Computed properties of Ti2CuAg (P4/mmm)

Ti2CuAg was built from Ti2CuAl (P4/mmm; itself made from TiAl by substitution) by replacing Al by Ag.

Structure relaxed by PBEsol in our DFT code. Relaxed separately: the machine-learned potential PET-OMAD-S.

Computing times, on virtual CPUs of a shared Intel Xeon (Granite Rapids) server
Method | k-points | One run
PBEsol (our DFT code) | 13×13×5 | 22 s on 1 CPU
r2SCAN (our DFT code) | 13×13×5 | 18 s on 1 CPU
PET-OMAD-S | n/a | under 1 s on 1 CPU
One run is the wall time to compute the 4-atom cell from scratch, at fixed geometry with those k-points, plus any analysis of its bands, orbitals and charges, which differs between methods.

PBEsol: This metal's shear constants change too much with the k-mesh or smearing to give. The plasma energy is the unscreened one, from the bands' slopes on the Fermi surface, which was sampled on a fine grid of its own, and not on the k-mesh. It is not the plasmon's energy, which is shifted by transitions between bands. Among metals that have been measured, Drude fits to optical data mostly come within 10% of such values for simple and noble metals. They are up to about 40% lower for transition metals and their compounds, and lower still for strongly correlated ones. The mean over directions is a root mean square. The resistivity is only the part that phonons cause in a perfect, ordered crystal, by the Boltzmann equation with harmonic phonons and no thermal expansion. In tests, half of 39 compounds measured 1.2 to 2 times PBEsol's, in part from their defects. A third measured more, carbides often several times as much, and a few somewhat less. With a mean free path under about 3 nm a real metal's resistivity begins to saturate. That is left out, and may be why PBEsol puts titanium's and vanadium's about 25% high. The mean over directions is the inverse of the mean conductivity, and is near a polycrystal's value.

The crystal is tetragonal (P4/mmm). Its primitive cell in JSON:
{"lattice_angstrom": [[2.7542, 0.0, 0.0], [0.0, 2.7542, 0.0], [0.0, 0.0, 7.9168]], "species": ["Ag", "Ti", "Ti", "Cu"], "fractional": [[0.0, 0.0, 0.5], [0.5, 0.5, 0.2279], [0.5, 0.5, 0.7721], [0.0, 0.0, 0.0]]}

Property | Method and value
Formation energy (eV/atom) | PBEsol gives −0.011, PET-OMAD-S gives −0.017
Volume per atom (Å³) | PBEsol gives 15.01, PET-OMAD-S gives 14.95
Resistivity from phonons at 300 K (mean over directions), in μΩ cm | PBEsol gives 26.2
Drude plasma energy (mean over directions), in eV | PBEsol gives 5.63

It has no band gap in PBEsol, and the states at the Fermi level are mainly Ti d. Local-orbital vdW-DF in the program SIESTA disagrees on the volume per atom, giving 16.45 Å³. The force field EAM disagrees on the volume per atom, giving 16.31 Å³.

At 0 K, PBEsol finds no imaginary vibration in a supercell of 72 atoms.